Relaxed structures: CaNi2Ge2

Films of CaNi2Ge2 with (100) faces were cut to different thicknesses. Each has the bulk's composition, and bare surfaces. Indices refer to the conventional cell of the ordered crystal (I4/mmm). The in-plane lattice was held at the bulk's, and all atoms relaxed.

The (100) surface of CaNi2Ge2 (I4/mmm), 4.0 Å film, relaxed in PBEsol (GPAW):
10
Lattice="9.908 0 0 0 4.0371 0 0 0 15.0175" pbc="T T F"
Ge 1.36 2.019 6.227
Ge 8.548 2.019 6.227
Ca 4.954 2.019 6.725
Ni 2.313 0 6.823
Ni 7.595 0 6.823
Ni 2.641 2.019 8.195
Ni 7.267 2.019 8.195
Ca 0 0 8.293
Ge 3.594 0 8.79
Ge 6.314 0 8.79

The (100) surface of CaNi2Ge2 (I4/mmm), 6.1 Å film, relaxed in PBEsol (GPAW):
15
Lattice="9.908 0 0 0 4.0371 0 0 0 17.035" pbc="T T F"
Ge 1.349 2.019 6.385
Ge 8.559 2.019 6.385
Ca 4.954 2.019 6.502
Ni 2.319 0 6.782
Ni 7.589 0 6.782
Ca 0 0 8.518
Ge 3.728 0 8.518
Ge 6.18 0 8.518
Ni 2.486 2.019 8.518
Ni 7.422 2.019 8.518
Ni 2.319 0 10.253
Ni 7.589 0 10.253
Ca 4.954 2.019 10.533
Ge 1.349 2.019 10.65
Ge 8.559 2.019 10.65

The (100) surface of CaNi2Ge2 (I4/mmm), 8.1 Å film, relaxed in PBEsol (GPAW):
20
Lattice="9.908 0 0 0 4.0371 0 0 0 19.0525" pbc="T T F"
Ge 1.393 2.019 6.293
Ge 8.515 2.019 6.293
Ca 4.954 2.019 6.586
Ni 2.385 0 6.758
Ni 7.523 0 6.758
Ca 0 0 8.354
Ni 2.492 2.019 8.417
Ni 7.416 2.019 8.417
Ge 3.674 0 8.647
Ge 6.234 0 8.647
Ge 1.28 2.019 10.405
Ge 8.628 2.019 10.405
Ni 2.462 0 10.636
Ni 7.446 0 10.636
Ca 4.954 2.019 10.699
Ni 2.569 2.019 12.295
Ni 7.339 2.019 12.295
Ca 0 0 12.466
Ge 3.561 0 12.759
Ge 6.347 0 12.759
